Relaxed structures: WPd12Sn3

One point defect at a time was put into WPd12Sn3: Pd vacancy (site 5 of 5); W-on-Sn antisite (site 2 of 2). The perfect cell has 32 atoms. Its lattice was held, and the atoms relaxed.

WPd12Sn3 (P4/mmm), relaxed in PBEsol:
{"group": "P4/mmm", "cell": {"a": 3.942, "c": 15.877}, "sites": [["Pd", "1c", 0.5, 0.5, 0], ["Pd", "1d", 0.5, 0.5, 0.5], ["Pd", "2h", 0.5, 0.5, 0.2447], ["Pd", "4i", 0, 0.5, 0.1171], ["Pd", "4i", 0, 0.5, 0.3735], ["Sn", "1b", 0, 0, 0.5], ["Sn", "2g", 0, 0, 0.2511], ["W", "1a", 0, 0, 0]]}

A neutral Pd vacancy (site 5 of 5) in WPd12Sn3 (P4/mmm), 32-atom cell, relaxed in r2SCAN:
31
Lattice="-3.9656 3.9656 0 -3.9656 -3.9656 0 3.9656 0 16.0055" pbc="T T T"
Pd -1.983 -1.983 0.011
W -3.966 0.001 0.015
W 0 -0.001 0.015
Pd -1.983 1.983 0.011
Pd -3.966 -1.983 1.88
Pd -5.948 0 1.888
Pd -1.983 0 1.888
Pd -3.966 1.983 1.885
Pd -2.021 -1.983 3.938
Pd -1.944 1.983 3.938
Sn -3.966 -0.021 4.071
Sn 0 0.021 4.071
Pd -5.948 0 5.977
Pd -1.983 0 5.977
Pd -3.966 1.983 5.988
Pd -2.046 -1.983 7.972
Sn -3.966 0 7.956
Sn 0 0 7.956
Pd -1.919 1.983 7.972
Pd 0 -1.983 9.996
Pd -1.983 0 9.999
Pd 1.983 0 9.999
Pd 0 1.983 10.02
Sn -3.966 -0.001 11.965
Sn 0 0.001 11.965
Pd -1.98 -1.983 12.089
Pd -1.986 1.983 12.089
Pd 0 -1.983 14.141
Pd -1.983 0 14.142
Pd 1.983 0 14.142
Pd 0 1.983 14.144

A neutral Pd vacancy (site 5 of 5) in WPd12Sn3 (P4/mmm), 32-atom cell, relaxed in PBEsol:
31
Lattice="-3.9418 3.9418 0 -3.9418 -3.9418 0 3.9418 0 15.8772" pbc="T T T"
Pd -5.908 -1.971 0.011
Pd -1.976 -1.971 0.011
W -3.942 0.001 0.015
W 0 -0.001 0.015
Pd -3.942 -1.971 1.879
Pd -5.913 0 1.879
Pd -1.971 0 1.879
Pd -3.942 1.971 1.87
Pd -1.989 -1.971 3.907
Pd -1.953 1.971 3.907
Sn -3.942 -0.035 4.037
Sn 0 0.035 4.037
Pd -5.913 0 5.931
Pd -1.971 0 5.931
Pd -3.942 1.971 5.938
Pd -2.013 -1.971 7.913
Sn -3.942 -0.013 7.889
Sn 0 0.013 7.889
Pd -1.929 1.971 7.913
Pd 0 -1.971 9.922
Pd -1.971 0 9.919
Pd 1.971 0 9.919
Pd 0 1.971 9.93
Sn -3.942 0.001 11.876
Sn 0 -0.001 11.876
Pd -1.974 -1.971 11.986
Pd -1.968 1.971 11.986
Pd 0 -1.971 14.018
Pd -1.971 0 14.022
Pd 1.971 0 14.022
Pd 0 1.971 14.028

A neutral W-on-Sn antisite (site 2 of 2) in WPd12Sn3 (P4/mmm), 32-atom cell, relaxed in r2SCAN:
{"group": "I4mm", "cell": {"a": 5.608, "c": 32.011}, "sites": [["Pd", "4b", 0, 0.5, 0.0016], ["Pd", "4b", 0, 0.5, 0.1224], ["Pd", "4b", 0, 0.5, 0.2482], ["Pd", "4b", 0, 0.5, 0.3778], ["Pd", "8c", 0.2447, 0.2447, 0.0604], ["Pd", "8c", 0.2449, 0.2449, 0.1841], ["Pd", "8c", 0.2496, 0.2496, 0.9425], ["Pd", "8c", 0.2498, 0.2498, 0.3127], ["Sn", "2a", 0, 0, 0.25], ["Sn", "2a", 0, 0, 0.3747], ["Sn", "2a", 0, 0, 0.6242], ["Sn", "2a", 0, 0, 0.7507], ["Sn", "2a", 0, 0, 0.8745], ["W", "2a", 0, 0, 0.0012], ["W", "2a", 0, 0, 0.1264], ["W", "2a", 0, 0, 0.4995]]}

A neutral W-on-Sn antisite (site 2 of 2) in WPd12Sn3 (P4/mmm), 32-atom cell, relaxed in PBEsol:
{"group": "I4mm", "cell": {"a": 5.575, "c": 31.754}, "sites": [["Pd", "4b", 0, 0.5, 0.0015], ["Pd", "4b", 0, 0.5, 0.1224], ["Pd", "4b", 0, 0.5, 0.2484], ["Pd", "4b", 0, 0.5, 0.3776], ["Pd", "8c", 0.2448, 0.2448, 0.0604], ["Pd", "8c", 0.2451, 0.2451, 0.1843], ["Pd", "8c", 0.2497, 0.2497, 0.9423], ["Pd", "8c", 0.2499, 0.2499, 0.3128], ["Sn", "2a", 0, 0, 0.2501], ["Sn", "2a", 0, 0, 0.3748], ["Sn", "2a", 0, 0, 0.6242], ["Sn", "2a", 0, 0, 0.7503], ["Sn", "2a", 0, 0, 0.8747], ["W", "2a", 0, 0, 0.001], ["W", "2a", 0, 0, 0.1261], ["W", "2a", 0, 0, 0.4998]]}
